Crystal record: ScZr2Ge6 (P6/mmm)

ScZr2Ge6 was modelled from ScZr2Ga6 (P6/mmm) by replacing Ga by Ge.

Method
r2SCAN: meta-GGA DFT (our DFT code), gave the structure
HSE06: hybrid DFT (our DFT code), at the r2SCAN geometry
PBEsol: plane-wave DFT (our DFT code), relaxed for itself
PET-OMat-S: machine-learned potential, relaxed for itself

Computing times, on virtual CPUs of a shared Intel Xeon server
Method | k-points | One run
r2SCAN (our DFT code) | 5×5×8 | 69 s on 1 CPU
r2SCAN (VASP) | 5×5×8 | not given
PBEsol (our DFT code) | 5×5×8 | 47 s on 1 CPU
SCAN+rVV10 (VASP) | 5×5×8 | not given
LAK (VASP) | 5×5×8 | not given
HSE06 (our DFT code) | 5×5×8 | 75 s on 6 CPUs
HISS (our DFT code) | 5×5×8 | 65 s on 6 CPUs
PET-OMat-S | n/a | under 1 s on 1 CPU
One run is the wall time to compute the 9-atom cell from scratch, at fixed geometry with those k-points, plus any analysis of its bands, orbitals and charges, which differs between methods.

A machine-learned potential finds that this structure, once disturbed, distorts and gains at least 194 meV per atom. HSE06 tends to make a metal's bands too wide and its moments too large, so a GGA is often nearer to measurement. The density of states is a broadened average over interpolated bands, and can be 20% or more from the value at the Fermi level itself.

Structure
The crystal is hexagonal (P6/mmm). Its primitive cell in POSCAR format:
ScZr2Ge6
1.0
7.4795 0 0
-3.7397 6.4774 0
0 0 3.5378
Sc Ge Zr
1 6 2
Direct
0 0 0
0.3341 0 0.5
0.6659 0 0.5
0.3341 0.3341 0.5
0.6659 0.6659 0.5
0 0.3341 0.5
0 0.6659 0.5
0.3333 0.6667 0
0.6667 0.3333 0

Properties
Method | Formation energy (eV/atom) | Volume per atom (Å³) | Density of states at E_F (states/eV per atom) | Highest phonon at Γ (cm⁻¹)
r2SCAN | −0.159 | 19.04 | 0.53 | n/a
HSE06 | n/a | n/a | 0.47 | n/a
PBEsol | −0.250 | 18.63 | 0.55 | 246
PET-OMat-S | −0.160 | 19.63 | n/a | 236

It has no band gap in r2SCAN, and the states at the Fermi level are mainly Zr d and Ge p. It has none in HSE06 or HISS either.

Stability
At 0 K, PBEsol finds it unstable, with imaginary vibration at the zone centre (down to 94i cm⁻¹).